Orthorhombic C3H5As3O8 from first principles

This crystal was modelled from C3H5N3O8 (Cmc21) by replacing N by As.

rVV10: plane-wave DFT (our DFT code), gave the structure
G0W0@r2SCAN: many-body GW (VASP), at the rVV10 geometry
SevenNet-l3i5+D3(BJ): machine-learned potential, relaxed for itself

Computing times, on virtual CPUs of a shared AMD EPYC server
Method | k-points | One run
rVV10 (our DFT code) | 3×3×3 | 1.9 min on 1 CPU
r2SCAN+D3(BJ) (VASP) | 3×3×3 | not given
mTASK (VASP) | 3×3×3 | not given
HISS (our DFT code) | 2×2×2 | 80 s on 2 CPUs
HSE06+D3(BJ) (our DFT code) | 3×3×3 | 97 s on 4 CPUs
HSE06+D3(BJ) (VASP) | 2×2×2 | not given
G0W0@r2SCAN (VASP) | 2×2×3 | not given
evGW0@PBEsol (VASP) | 2×2×3 | not given
G0W0+BSE (VASP) | 3×3×3 | not given
SevenNet-l3i5+D3(BJ) | n/a | 1.7 s on 1 CPU
One run is the wall time to compute the 38-atom cell from scratch, at fixed geometry with those k-points, plus any analysis of its bands, orbitals and charges, which differs between methods. Semilocal runs correct the energies, forces and stresses of HSE06+D3(BJ) (our DFT code) for a coarse k-mesh, and a single run's time leaves them out. The time of a method with +BSE in its name includes its semilocal bands and screening, but not the run whose gap it borrows.

The cell's proportions changed by 26% as it relaxed. The G0W0@r2SCAN gap is rough, as its basis and k-mesh aren't fully converged. The formation energy's elemental references include diamond-cubic C.

Orthorhombic, Cmc21 (No. 36), with a = 17.110 Å, b = 9.210 Å, c = 5.546 Å
H 4a (0, 0.386, 0.188), 8b (0.0972, 0.229, 0.398), 8b (0.0784, 0.081, 0.198)
C 4a (0, 0.268, 0.151), 8b (0.0779, 0.199, 0.218)
As 4a (0, 0.740, 0.292), 8b (0.1986, 0.402, 0.087)
O 4a (0, 0.592, 0.126), 4a (0, 0.098, 0.665), 8b (0.1359, 0.252, 0.038), 8b (0.1589, 0.475, 0.361), 8b (0.2920, 0.368, 0.063)

Property | rVV10 | G0W0@r2SCAN | SevenNet-l3i5+D3(BJ)
Band gap (eV) | 1.58 | 4.34 | n/a
Formation energy (eV/atom) | −0.602 | n/a | −0.547
Volume per atom (Å³) | 11.50 | n/a | 11.13
Harmonic-mean hole mass (m_e) | 1.96 | n/a | n/a
Highest TO phonon at Γ (cm⁻¹) | 3119 | n/a | 3087

In rVV10 the gap is indirect; the valence edge is mainly O p; the conduction edge is mainly O p and As s. The self-consistent evGW0@PBEsol in the program VASP gives a band gap of 4.49 eV. Excitons were added by the Bethe-Salpeter equation (G0W0+BSE, in VASP), on r2SCAN bands moved rigidly to the gap of G0W0@r2SCAN. In tests, such excitons' binding energies lay 10 to 90% above those of published calculations. The ions are held still. In a polar crystal their screening weakens the real binding, at times severalfold if it is well under 1 eV. The equation's k-mesh and limited bands can put its refractive index 5% off, or 10% near the absorption edge. Too narrow a borrowed gap puts the excitons too low by as much, and an index too high. In G0W0+BSE, the lowest direct exciton's binding energy is 0.94 eV, the lowest bright exciton's energy is 3.65 eV and the mean refractive index at 589 nm is 1.80. The binding energy counts from the smallest direct gap, and that exciton is dark or weak.

At 0 K, rVV10 finds it unstable against strain.